Relaxed structures: Rb3ReO4

A uniaxial stress strained Rb3ReO4 along [001]. Positive strain is tensile. Indices refer to the conventional cell of the ordered crystal (Imm2). The atoms and the rest of the lattice relaxed, so that the only stress is the imposed one.

Rb3ReO4 (Imm2), unstable to distortion according to a learned potential, relaxed in PBEsol (GPAW) (doubtful):
{"group": "Imm2", "cell": {"a": 6.391, "b": 9.108, "c": 5.98}, "sites": [["O", "4c", 0.2339, 0, 0.6278], ["O", "4d", 0, 0.3059, 0.958], ["Rb", "2a", 0, 0, 0.0066], ["Rb", "4d", 0, 0.2435, 0.5088], ["Re", "2b", 0, 0.5, 0.0308]]}

Rb3ReO4 (Imm2), unstable to distortion according to a learned potential, relaxed in r2SCAN (VASP):
{"group": "Imm2", "cell": {"a": 6.43, "b": 9.224, "c": 5.937}, "sites": [["O", "4c", 0.2326, 0, 0.6264], ["O", "4d", 0, 0.3058, 0.961], ["Rb", "2a", 0, 0, 0.0121], ["Rb", "4d", 0, 0.2434, 0.5049], ["Re", "2b", 0, 0.5, 0.03]]}

Rb3ReO4 (Imm2), -1.2% uniaxial strain along [001], relaxed in PBEsol (GPAW):
{"group": "Imm2", "cell": {"a": 6.396, "b": 9.139, "c": 5.908}, "sites": [["O", "4c", 0.2338, 0, 0.6277], ["O", "4d", 0, 0.3062, 0.9587], ["Rb", "2a", 0, 0, 0.0097], ["Rb", "4d", 0, 0.2432, 0.5069], ["Re", "2b", 0, 0.5, 0.0304]]}

Rb3ReO4 (Imm2), -1.2% uniaxial strain along [001], relaxed in AM05 (VASP):
{"group": "Imm2", "cell": {"a": 6.539, "b": 9.221, "c": 6.009}, "sites": [["O", "4c", 0.2358, 0, 0.626], ["O", "4d", 0, 0.3067, 0.9601], ["Rb", "2a", 0, 0, 0.0008], ["Rb", "4d", 0, 0.2418, 0.5106], ["Re", "2b", 0, 0.5, 0.0323]]}

Rb3ReO4 (Imm2), -1.2% uniaxial strain along [001], relaxed in r2SCAN (VASP):
{"group": "Imm2", "cell": {"a": 6.436, "b": 9.26, "c": 5.866}, "sites": [["O", "4c", 0.2325, 0, 0.626], ["O", "4d", 0, 0.3062, 0.9618], ["Rb", "2a", 0, 0, 0.0151], ["Rb", "4d", 0, 0.243, 0.5033], ["Re", "2b", 0, 0.5, 0.0295]]}

Rb3ReO4 (Imm2), +1.2% uniaxial strain along [001], relaxed in PBEsol (GPAW):
{"group": "Imm2", "cell": {"a": 6.387, "b": 9.081, "c": 6.052}, "sites": [["O", "4c", 0.2339, 0, 0.6277], ["O", "4d", 0, 0.3057, 0.9574], ["Rb", "2a", 0, 0, 0.0033], ["Rb", "4d", 0, 0.2438, 0.5108], ["Re", "2b", 0, 0.5, 0.0313]]}

Rb3ReO4 (Imm2), +1.2% uniaxial strain along [001], relaxed in AM05 (VASP):
{"group": "Imm2", "cell": {"a": 6.53, "b": 9.165, "c": 6.155}, "sites": [["O", "4c", 0.2359, 0, 0.6261], ["O", "4d", 0, 0.3062, 0.959], ["Rb", "2a", 0, 0, 0.9944], ["Rb", "4d", 0, 0.2421, 0.5144], ["Re", "2b", 0, 0.5, 0.0331]]}

Rb3ReO4 (Imm2), +1.2% uniaxial strain along [001], relaxed in r2SCAN (VASP):
{"group": "Imm2", "cell": {"a": 6.425, "b": 9.192, "c": 6.008}, "sites": [["O", "4c", 0.2326, 0, 0.6266], ["O", "4d", 0, 0.3055, 0.9603], ["Rb", "2a", 0, 0, 0.009], ["Rb", "4d", 0, 0.2438, 0.5066], ["Re", "2b", 0, 0.5, 0.0305]]}

Rb3ReO4 (Imm2), +2.4% uniaxial strain along [001], relaxed in PBEsol (GPAW) (doubtful):
{"group": "Imm2", "cell": {"a": 6.384, "b": 9.057, "c": 6.123}, "sites": [["O", "4c", 0.234, 0, 0.6277], ["O", "4d", 0, 0.3056, 0.9569], ["Rb", "2a", 0, 0, 0], ["Rb", "4d", 0, 0.244, 0.5129], ["Re", "2b", 0, 0.5, 0.0317]]}

Rb3ReO4 (Imm2), +2.4% uniaxial strain along [001], relaxed in r2SCAN (VASP):
{"group": "Imm2", "cell": {"a": 6.421, "b": 9.165, "c": 6.079}, "sites": [["O", "4c", 0.2327, 0, 0.6267], ["O", "4d", 0, 0.3052, 0.9598], ["Rb", "2a", 0, 0, 0.0057], ["Rb", "4d", 0, 0.2441, 0.5085], ["Re", "2b", 0, 0.5, 0.031]]}

Rb3ReO4 (Imm2), +2.4% uniaxial strain along [001], other dimensions held, relaxed in PBEsol (GPAW):
{"group": "Imm2", "cell": {"a": 6.391, "b": 9.109, "c": 6.123}, "sites": [["O", "4c", 0.2341, 0, 0.6272], ["O", "4d", 0, 0.3065, 0.9574], ["Rb", "2a", 0, 0, 0.9991], ["Rb", "4d", 0, 0.2432, 0.5133], ["Re", "2b", 0, 0.5, 0.0316]]}

Rb3ReO4 (Imm2), +2.4% uniaxial strain along [001], other dimensions held, relaxed in AM05 (VASP):
{"group": "Imm2", "cell": {"a": 6.535, "b": 9.191, "c": 6.227}, "sites": [["O", "4c", 0.2361, 0, 0.6256], ["O", "4d", 0, 0.3069, 0.959], ["Rb", "2a", 0, 0, 0.9903], ["Rb", "4d", 0, 0.2414, 0.5168], ["Re", "2b", 0, 0.5, 0.0335]]}
